Cu3AuIn5Sn3 (Cm)

This crystal was modelled from Au4In5Sn3 (I-42m; itself made from AuIn2 by substitution) by replacing 75% of the Au by Cu in an ordered pattern.

How was it computed?
We optimised the atoms and lattice with plane-wave r2SCAN in our DFT code, keeping the symmetry. For comparison we relaxed it with the machine-learned potential MACE-MPA-0.

Computing times, on virtual CPUs of a shared AMD EPYC server
Method | k-points | One run
r2SCAN (our DFT code) | 7×7×7 | 4.6 min on 4 CPUs
r2SCAN (VASP) | 7×7×7 | not given
HSE06 (our DFT code) | 7×7×7 | 2.6 min on 16 CPUs
MACE-MPA-0 | n/a | under 1 s on 1 CPU
One run is the wall time to compute the 12-atom cell from scratch, at fixed geometry with those k-points, plus any analysis of its bands, orbitals and charges, which differs between methods.

The density of states is a broadened average over interpolated bands, and can be 20% or more from the value at the Fermi level itself. The k-mesh alone can make changes of about 3% in the density of states, so its trend here is hardly resolved.

Where are the atoms?
The crystal is monoclinic, Cm (No. 8), with a = 9.053 Å, b = 9.065 Å, c = 7.859 Å, β = 125.1°. Its sites are In 4b (0.251, 0.244, 0.005), 2a (0.240, 0, 0.489), 2a (0.010, 0, 0.006), 2a (0.756, 0, 0.500); Sn 4b (0.497, 0.257, 0.494), 2a (0.496, 0, 0.007); Cu 4b (0.125, 0.252, 0.250), 2a (0.127, 0, 0.749); Au 2a (0.625, 0, 0.752).

What does the calculation predict?
Property | Method and value
Formation energy (eV/atom) | r2SCAN gives −0.078, MACE-MPA-0 gives −0.053
Volume per atom (Å³) | r2SCAN gives 21.98, MACE-MPA-0 gives 23.11
Bulk modulus (GPa) | MACE-MPA-0 gives 59
Density of states within 0.4 eV of E_F (states/eV per atom) | r2SCAN gives 0.32

It has no band gap in r2SCAN. It has none in HSE06 either.

What is known of its stability?
At 0 K, MACE-MPA-0 finds no imaginary vibration at the zone centre. Its r2SCAN energy of mixing from Au4In5Sn3 and Cu4In5Sn3 in the I-42m structure is +4 meV/atom.